Relaxed structures: SrCu4As2

The amount of S in SrCu4As2 was varied, by putting it in place of one As atom in cells of 49, 28 and 14 atoms. In each cell the atoms and the lattice relaxed.

S substituting for As in SrCu4As2 (R-3m), 7.14% S, relaxed in r2SCAN:
{"group": "R3", "cell": {"a": 10.968, "c": 23.812}, "sites": [["As", "3a", 0, 0, 0.603], ["As", "9b", 0.0497, 0.8064, 0.2777], ["As", "9b", 0.0652, 0.8183, 0.768], ["As", "9b", 0.1396, 0.4153, 0.1046], ["As", "9b", 0.1557, 0.43, 0.6085], ["Cu", "3a", 0, 0, 0.0089], ["Cu", "3a", 0, 0, 0.2942], ["Cu", "3a", 0, 0, 0.4078], ["Cu", "3a", 0, 0, 0.7063], ["Cu", "9b", 0.0016, 0.7702, 0.3798], ["Cu", "9b", 0.0334, 0.8385, 0.0847], ["Cu", "9b", 0.04, 0.8014, 0.6656], ["Cu", "9b", 0.065, 0.8221, 0.9729], ["Cu", "9b", 0.1206, 0.411, 0.7081], ["Cu", "9b", 0.1308, 0.4618, 0.0069], ["Cu", "9b", 0.1408, 0.4379, 0.2948], ["Cu", "9b", 0.1583, 0.4187, 0.41], ["S", "3a", 0, 0, 0.1352], ["Sr", "3a", 0, 0, 0.8538], ["Sr", "9b", 0.0469, 0.8056, 0.5208], ["Sr", "9b", 0.1377, 0.4226, 0.8614]]}

S substituting for As in SrCu4As2 (R-3m), 7.14% S, relaxed in PBE:
{"group": "R3", "cell": {"a": 11.082, "c": 23.916}, "sites": [["As", "3a", 0, 0, 0.6028], ["As", "9b", 0.0496, 0.8063, 0.2772], ["As", "9b", 0.0654, 0.8185, 0.7685], ["As", "9b", 0.1398, 0.4159, 0.105], ["As", "9b", 0.1563, 0.4303, 0.6081], ["Cu", "3a", 0, 0, 0.0098], ["Cu", "3a", 0, 0, 0.2929], ["Cu", "3a", 0, 0, 0.409], ["Cu", "3a", 0, 0, 0.7066], ["Cu", "9b", 0.003, 0.7716, 0.38], ["Cu", "9b", 0.0342, 0.8377, 0.0861], ["Cu", "9b", 0.04, 0.8017, 0.6655], ["Cu", "9b", 0.0654, 0.8222, 0.9723], ["Cu", "9b", 0.1216, 0.4112, 0.7084], ["Cu", "9b", 0.1312, 0.4601, 0.0061], ["Cu", "9b", 0.1405, 0.4374, 0.2934], ["Cu", "9b", 0.1583, 0.4187, 0.4108], ["S", "3a", 0, 0, 0.1351], ["Sr", "3a", 0, 0, 0.8538], ["Sr", "9b", 0.0468, 0.8057, 0.5207], ["Sr", "9b", 0.1379, 0.4229, 0.8612]]}

S substituting for As in SrCu4As2 (R-3m), 12.5% S, relaxed in r2SCAN:
{"group": "R3m", "cell": {"a": 8.276, "c": 23.695}, "sites": [["As", "3a", 0, 0, 0.7466], ["As", "9b", 0.0004, 0.5002, 0.7496], ["As", "9b", 0.0012, 0.5006, 0.2526], ["Cu", "3a", 0, 0, 0.0556], ["Cu", "3a", 0, 0, 0.3419], ["Cu", "3a", 0, 0, 0.6429], ["Cu", "3a", 0, 0, 0.9333], ["Cu", "9b", 0.0108, 0.5054, 0.0583], ["Cu", "9b", 0.0114, 0.5057, 0.9454], ["Cu", "9b", 0.0152, 0.5076, 0.356], ["Cu", "9b", 0.0295, 0.5148, 0.6497], ["S", "3a", 0, 0, 0.2439], ["Sr", "3a", 0, 0, 0.4998], ["Sr", "9b", 0.0001, 0.5, 0.5004]]}

S substituting for As in SrCu4As2 (R-3m), 12.5% S, relaxed in PBE:
{"group": "R3m", "cell": {"a": 8.364, "c": 23.804}, "sites": [["As", "3a", 0, 0, 0.7531], ["As", "9b", 0.167, 0.3341, 0.0833], ["As", "9b", 0.1675, 0.3349, 0.5811], ["Cu", "3a", 0, 0, 0.1582], ["Cu", "3a", 0, 0, 0.4435], ["Cu", "3a", 0, 0, 0.5681], ["Cu", "3a", 0, 0, 0.8576], ["Cu", "9b", 0.1723, 0.3446, 0.774], ["Cu", "9b", 0.1729, 0.3459, 0.889], ["Cu", "9b", 0.1743, 0.3486, 0.4769], ["Cu", "9b", 0.1814, 0.3627, 0.1839], ["S", "3a", 0, 0, 0.2567], ["Sr", "3a", 0, 0, 0.0003], ["Sr", "9b", 0.0001, 0.5001, 0.9994]]}

S substituting for As in SrCu4As2 (R-3m), 25% S, relaxed in r2SCAN:
14
Lattice="-2.0462 3.6297 -0.1387 -2.0462 -3.6297 0.1387 2.0462 -1.8105 16.1535" pbc="T T T"
S -2.048 1.96 1.584
Cu -2.048 -1.947 3.058
Cu -0.002 -0.758 3.813
Cu -2.048 0.495 4.467
Cu -2.048 -1.866 5.513
As -0.002 -0.607 6.146
Sr -2.048 0.707 8.03
As -2.048 -1.623 10.191
Cu -0.002 -0.367 10.633
Cu -0.002 -2.71 11.604
Cu -2.048 -1.376 12.619
Cu -0.002 -0.093 13.407
As -0.002 -2.465 14.028
Sr -0.002 -4.804 16.188

S substituting for As in SrCu4As2 (R-3m), 25% S, relaxed in PBE:
14
Lattice="-2.0428 3.7291 -0.0767 -2.0428 -3.7291 0.0767 2.0428 -1.5848 16.137" pbc="T T T"
S -2.045 2.032 1.609
Cu -2.045 -1.972 3.011
Cu -0.002 -0.738 3.784
Cu -2.045 0.58 4.485
Cu -2.045 -1.797 5.508
As -0.002 -0.473 6.137
Sr -2.045 0.861 8.055
As -2.045 -1.562 10.156
Cu -0.002 -0.239 10.636
Cu -0.002 -2.609 11.58
Cu -2.045 -1.194 12.598
Cu -0.002 0.17 13.425
As -0.002 -2.223 14.016
Sr -0.002 -4.65 16.125
